Relaxed structures: FeNiB2

Superlattices of FeNiB2 and FePtB2 were built with (001) interfaces. Each has n planes of Ni and then n of Pt, and n was varied. Indices refer to the conventional cell of the ordered crystal (Pmc21). Each stands free: its atoms and lattice relaxed, so the two kinds of layer share one in-plane lattice. The two pure crystals are given unstrained, in the same structure.

Fe2NiPtB4 (Pm), 1 + 1 superlattice, spin-polarized, relaxed in PBEsol (VASP):
{"group": "Pm", "cell": {"a": 3.972, "b": 3.112, "c": 5.438, "beta": 91.01}, "sites": [["B", "1a", 0.3535, 0, 0.0435], ["B", "1a", 0.6349, 0, 0.5159], ["B", "1b", 0.1217, 0.5, 0.9836], ["B", "1b", 0.8893, 0.5, 0.4557], ["Fe", "1a", 0.1222, 0, 0.6645], ["Fe", "1a", 0.876, 0, 0.1871], ["Ni", "1b", 0.3745, 0.5, 0.3265], ["Pt", "1b", 0.6278, 0.5, 0.8231]]}

Fe2NiPtB4 (Pm), 2 + 2 superlattice, spin-polarized, relaxed in PBEsol (VASP):
{"group": "Pm", "cell": {"a": 3.97, "b": 3.096, "c": 10.945, "beta": 90.02}, "sites": [["B", "1a", 0.3406, 0, 0.5109], ["B", "1a", 0.3752, 0, 0.0178], ["B", "1a", 0.639, 0, 0.2493], ["B", "1a", 0.6403, 0, 0.7812], ["B", "1b", 0.11, 0.5, 0.4834], ["B", "1b", 0.1262, 0.5, 0.9867], ["B", "1b", 0.8728, 0.5, 0.7504], ["B", "1b", 0.8953, 0.5, 0.2195], ["Fe", "1a", 0.1215, 0, 0.8523], ["Fe", "1a", 0.1234, 0, 0.3218], ["Fe", "1a", 0.8663, 0, 0.5896], ["Fe", "1a", 0.8875, 0, 0.085], ["Ni", "1b", 0.3839, 0.5, 0.1541], ["Ni", "1b", 0.6286, 0.5, 0.9225], ["Pt", "1b", 0.3641, 0.5, 0.6721], ["Pt", "1b", 0.6252, 0.5, 0.4035]]}
